Relaxed structures: SnO2

Films of SnO2 were cut with (001) or (100) faces. Each has the bulk's composition, and bare surfaces. The in-plane lattice was held at the bulk's, and all atoms relaxed.

The (100) surface of SnO2 (Pnma), 9.2 Å film, relaxed in HSE06:
24
Lattice="3.1767 0 0 0 11.2039 0 0 0 21.2948" pbc="T T F"
O 0.794 3.812 6.455
O 0.794 0.052 7.396
Sn 2.383 4.257 7.537
O 2.383 6.449 7.495
Sn 2.383 10.075 7.941
O 0.794 8.793 8.092
O 2.383 2.421 8.663
Sn 0.794 6.774 8.744
O 0.794 4.778 8.907
Sn 0.794 1.335 9.247
O 2.383 11.185 9.59
O 2.383 7.292 10.042
O 0.794 1.69 11.253
O 0.794 5.583 11.704
Sn 2.383 6.937 12.047
O 2.383 10.38 12.388
Sn 2.383 1.172 12.551
O 0.794 8.023 12.631
O 2.383 3.192 13.203
Sn 0.794 4.473 13.354
O 0.794 0.847 13.8
Sn 0.794 9.859 13.758
O 2.383 5.654 13.899
O 2.383 9.414 14.839

The (100) surface of SnO2 (Pnma), 9.2 Å film, relaxed in PBEsol:
24
Lattice="3.1921 0 0 0 11.253 0 0 0 21.2948" pbc="T T F"
O 0.798 3.813 6.433
O 0.798 0.068 7.392
Sn 2.394 4.275 7.533
O 2.394 6.479 7.469
Sn 2.394 10.119 7.952
O 0.798 8.824 8.069
O 2.394 2.435 8.66
Sn 0.798 6.799 8.739
O 0.798 4.787 8.92
Sn 0.798 1.338 9.25
O 2.394 11.226 9.626
O 2.394 7.355 10.032
O 0.798 1.728 11.263
O 0.798 5.599 11.668
Sn 2.394 6.965 12.045
O 2.394 10.414 12.375
Sn 2.394 1.173 12.556
O 0.798 8.062 12.635
O 2.394 3.197 13.226
Sn 0.798 4.492 13.343
O 0.798 0.852 13.826
Sn 0.798 9.901 13.761
O 2.394 5.695 13.903
O 2.394 9.44 14.862

The (100) surface of SnO2 (Pnma), 9.2 Å film, relaxed in r2SCAN:
24
Lattice="3.1858 0 0 0 11.2171 0 0 0 21.2948" pbc="T T F"
O 0.796 3.799 6.452
O 0.796 0.065 7.399
Sn 2.389 4.256 7.54
O 2.389 6.454 7.481
Sn 2.389 10.088 7.944
O 0.796 8.8 8.082
O 2.389 2.428 8.668
Sn 0.796 6.783 8.739
O 0.796 4.78 8.917
Sn 0.796 1.337 9.253
O 2.389 11.193 9.608
O 2.389 7.319 10.035
O 0.796 1.71 11.26
O 0.796 5.585 11.687
Sn 2.389 6.945 12.042
O 2.389 10.388 12.378
Sn 2.389 1.174 12.556
O 0.796 8.037 12.627
O 2.389 3.192 13.212
Sn 0.796 4.479 13.351
O 0.796 0.846 13.813
Sn 0.796 9.865 13.754
O 2.389 5.674 13.896
O 2.389 9.408 14.843
